Orthorhombic TaTi2NbSi8 from first principles

This crystal was modelled from HfTi2NbSi8 (Amm2; itself made from TiSi2 by substitution) by replacing Hf by Ta.

PBEsol: plane-wave DFT (Quantum ESPRESSO), gave the structure
PET-OMAD-S: machine-learned potential, relaxed for itself

Computing times, on virtual CPUs of a shared server
Method | k-points | One run
PBEsol (Quantum ESPRESSO) | 9×9×4 | 3.6 min on 8 CPUs
r2SCAN (VASP) | 9×9×4 | not given
PET-OMAD-S | n/a | under 1 s on 1 CPU
One run is the wall time to compute the 12-atom cell from scratch, at fixed geometry with those k-points, plus any analysis of its bands, orbitals and charges, which differs between methods.

The density of states is a broadened average over interpolated bands, and can be 20% or more from the value at the Fermi level itself.

Method | Formation energy (eV/atom) | Volume per atom (Å³) | Bulk modulus (GPa) | Density of states within 0.4 eV of E_F (states/eV per atom)
PBEsol | −0.555 | 14.24 | n/a | 0.41
PET-OMAD-S | −0.578 | 14.23 | 146 | n/a

It has no band gap in PBEsol.

At 0 K, PET-OMAD-S finds no imaginary vibration in a supercell of 24 atoms.

Orthorhombic, Amm2 (No. 38), with a = 7.152 Å, b = 3.524 Å, c = 13.562 Å
Si 2b (1/2, 0, 0.5650), 4c (0.250, 0, 0.4457), 2b (1/2, 0, 0.2455), 4c (0.250, 0, 0.7467), 2a (0, 0, 0.5645), 2a (0, 0, 0.2458)
Ti 4c (0.250, 0, 0.1034)
Nb 2b (1/2, 0, 0.8935)
Ta 2a (0, 0, 0.8941)